Relaxed structures: AuAg2Sn

Films of AuAg2Sn with (100) faces were cut to different thicknesses. Each has the bulk's composition, and bare surfaces. The in-plane lattice was held at the bulk's, and all atoms relaxed.

AuAg2Sn (I-4m2), relaxed in r2SCAN+rVV10:
{"group": "I-4m2", "cell": {"a": 4.313, "c": 7.972}, "sites": [["Ag", "2a", 0, 0, 0], ["Ag", "2d", 0, 0.5, 0.75], ["Au", "2b", 0, 0, 0.5], ["Sn", "2c", 0, 0.5, 0.25]]}

The (100) surface of AuAg2Sn (I-4m2), 4.3 Å film, relaxed in r2SCAN:
8
Lattice="7.929 0 0 0 4.3709 0 0 0 15.1557" pbc="T T F"
Sn 6.181 0 6.368
Ag 3.83 2.185 6.425
Ag 1.823 0 6.565
Au 0.06 2.185 6.814
Au 4.024 0 8.342
Ag 5.787 2.185 8.591
Ag 7.795 0 8.731
Sn 2.217 2.185 8.787

The (100) surface of AuAg2Sn (I-4m2), 4.3 Å film, relaxed in PBEsol:
8
Lattice="8.0187 0 0 0 4.2709 0 0 0 15.1557" pbc="T T F"
Sn 6.208 0 6.397
Ag 3.897 2.135 6.462
Ag 1.867 0 6.594
Au 0.057 2.135 6.798
Au 4.066 0 8.357
Ag 5.876 2.135 8.561
Ag 7.906 0 8.694
Sn 2.198 2.135 8.759

The (100) surface of AuAg2Sn (I-4m2), 4.3 Å film, relaxed in r2SCAN+rVV10:
8
Lattice="7.9728 0 0 0 4.3129 0 0 0 15.1557" pbc="T T F"
Sn 6.199 0 6.38
Ag 3.863 2.156 6.433
Ag 1.843 0 6.568
Au 0.055 2.156 6.807
Au 4.041 0 8.349
Ag 5.83 2.156 8.587
Ag 7.849 0 8.723
Sn 2.212 2.156 8.776

The (100) surface of AuAg2Sn (I-4m2), 6.5 Å film, relaxed in r2SCAN:
12
Lattice="7.929 0 0 0 4.3709 0 0 0 17.3113" pbc="T T F"
Sn 6.078 0 6.275
Ag 1.902 0 6.641
Ag 3.973 2.185 6.558
Au 7.891 2.185 6.612
Au 4.122 0 8.656
Ag 7.738 0 8.656
Sn 2.022 2.185 8.656
Ag 5.898 2.185 8.656
Ag 1.902 0 10.671
Au 7.891 2.185 10.699
Ag 3.973 2.185 10.753
Sn 6.078 0 11.036

The (100) surface of AuAg2Sn (I-4m2), 6.5 Å film, relaxed in PBEsol:
12
Lattice="8.0187 0 0 0 4.2709 0 0 0 17.3113" pbc="T T F"
Sn 6.109 0 6.337
Ag 4.003 2.135 6.622
Au 8.001 2.135 6.638
Ag 1.94 0 6.653
Au 4.167 0 8.656
Ag 7.858 0 8.656
Sn 2.019 2.135 8.656
Ag 5.991 2.135 8.656
Ag 1.94 0 10.658
Ag 4.003 2.135 10.689
Au 8.001 2.135 10.673
Sn 6.109 0 10.975

The (100) surface of AuAg2Sn (I-4m2), 6.5 Å film, relaxed in r2SCAN+rVV10:
12
Lattice="7.9728 0 0 0 4.3129 0 0 0 17.3113" pbc="T T F"
Sn 6.106 0 6.28
Ag 1.915 0 6.644
Ag 3.992 2.156 6.577
Au 7.941 2.156 6.624
Au 4.139 0 8.656
Ag 7.787 0 8.656
Sn 2.029 2.156 8.656
Ag 5.936 2.156 8.656
Ag 1.915 0 10.668
Ag 3.992 2.156 10.734
Au 7.941 2.156 10.687
Sn 6.106 0 11.032

The (100) surface of AuAg2Sn (I-4m2), 8.6 Å film, relaxed in r2SCAN:
16
Lattice="7.929 0 0 0 4.3709 0 0 0 19.467" pbc="T T F"
Sn 6.068 0 6.162
Ag 1.877 0 6.622
Ag 4.079 2.185 6.616
Au 7.743 2.185 6.694
Au 4.208 0 8.461
Sn 1.951 2.185 8.55
Ag 7.75 0 8.678
Ag 5.97 2.185 8.961
Ag 2.005 0 10.506
Ag 3.785 2.185 10.789
Sn 5.916 0 10.917
Au 0.243 2.185 11.006
Au 3.778 0 12.773
Ag 5.841 2.185 12.845
Ag 0.114 0 12.851
Sn 2.104 2.185 13.305

The (100) surface of AuAg2Sn (I-4m2), 8.6 Å film, relaxed in PBEsol:
16
Lattice="8.0187 0 0 0 4.2709 0 0 0 19.467" pbc="T T F"
Sn 6.122 0 6.306
Ag 1.921 0 6.64
Ag 4.055 2.135 6.653
Au 7.931 2.135 6.71
Au 4.156 0 8.56
Sn 1.987 2.135 8.622
Ag 7.898 0 8.723
Ag 6.024 2.135 8.836
Ag 2.015 0 10.631
Ag 3.888 2.135 10.744
Sn 5.996 0 10.845
Au 0.146 2.135 10.907
Ag 0.046 0 12.814
Au 3.922 0 12.757
Ag 5.931 2.135 12.827
Sn 2.112 2.135 13.161

The (100) surface of AuAg2Sn (I-4m2), 8.6 Å film, relaxed in r2SCAN+rVV10:
16
Lattice="7.9728 0 0 0 4.3129 0 0 0 19.467" pbc="T T F"
Sn 6.096 0 6.237
Ag 1.899 0 6.61
Ag 4.049 2.156 6.616
Au 7.845 2.156 6.698
Au 4.172 0 8.514
Sn 1.974 2.156 8.588
Ag 7.833 0 8.707
Ag 5.996 2.156 8.883
Ag 2.009 0 10.583
Ag 3.846 2.156 10.76
Sn 5.96 0 10.879
Au 0.186 2.156 10.953
Au 3.859 0 12.769
Ag 0.063 0 12.851
Ag 5.885 2.156 12.857
Sn 2.11 2.156 13.23
